Tetragonal Nb3MnFe2 from first principles

This crystal was built from Ti3MnFe2 (P4/mmm) by replacing Ti by Nb.

GPAW relaxed the cell in PBEsol, with GPAW's PBE PAW data sets, plane waves to 550 eV, Gaussian smearing of 0.1 eV. A copy was also relaxed with the machine-learned potential PET-OMat-S.

Computing times, on virtual CPUs of a shared Intel Xeon server
Method | k-points | One run
PBEsol (GPAW) | 12×12×4 | 2.3 min on 6 CPUs
RPA@PBEsol (VASP) | n/a | not given
PET-OMat-S | n/a | under 1 s on 1 CPU
PBEsol+DMFT (w2dynamics) | 16×16×6 | not given
One run is the wall time to compute the 6-atom cell from scratch, at fixed geometry with those k-points, plus any analysis of its bands, orbitals and charges, which differs between methods. The RPA's time for a cell covers about twenty starts of its program, on the primitive cell and several k-meshes, which count as one run. DMFT's k-points and times are for primitive cells, which can have fewer atoms, and one run covers its bands and all the iterations of its loop.

The formation energy's elemental references include antiferromagnetic fcc Mn. The density of states is a broadened average over interpolated bands, and can be 20% or more from the value at the Fermi level itself. Bulk Nb3MnFe2 was computed with parallel spins. At its relaxed geometry under PBEsol, one antiparallel start ends about 70 meV per magnetic atom higher, and no other order was tried.

The crystal is tetragonal (P4/mmm). Its primitive cell in fractional coordinates:
a, b, c = 3.028, 3.028, 9.119 Å; α, β, γ = 90°, 90°, 90°
Nb 0 0 0
Nb 0 0 0.3342
Nb 0 0 0.6658
Mn 0.5 0.5 0.5
Fe 0.5 0.5 0.1695
Fe 0.5 0.5 0.8305

Property | Method and value
Formation energy (eV/atom) | PBEsol gives −0.104, PET-OMat-S gives −0.059
Spin moment per atom (μB) | PBEsol gives 0.29
Volume per atom (Å³) | PBEsol gives 13.93, PET-OMat-S gives 14.51
Bulk modulus (GPa) | PBEsol gives 225, PET-OMat-S gives 190
Density of states at E_F (states/eV per atom) | PBEsol gives 0.72
Shear modulus (GPa) | PBEsol gives 71, PET-OMat-S gives 59
Debye temperature from elasticity (K) | PBEsol gives 395, PET-OMat-S gives 363

It has no band gap in PBEsol, and the states at the Fermi level are mainly Fe d and Nb d. r2SCAN in the program GPAW has no result, as it didn't converge within the allowed steps. Dynamical mean-field theory (PBEsol+DMFT in w2dynamics; U = 6.6 eV and J = 0.82 eV on Fe d; U = 6 eV and J = 0.76 eV on Mn d; U = 3 eV and J = 0.48 eV on Nb d) describes the paramagnet at 600 K. Such results depend on U and J. The paramagnet is a metal whose quasiparticles are damped, so its mass enhancement is rough. It has a mass enhancement of 2.2 and unscreened d moments of up to 0.9 μB.

At 0 K, PBEsol in the program VASP finds no imaginary vibration at the zone centre. The RPA's numerical error is about 5 meV per atom in a crystal with a clear gap and 15 in one without (40 in a magnetic metal), or at times three times that, so it doesn't resolve smaller differences. Its formation energies count from magnetic elements whose own energies can be 0.1 to 0.2 eV per atom off. In RPA@PBEsol (VASP), at the PBEsol geometry and so with some strain energy, this crystal's formation energy from the elements is −0.045 eV/atom.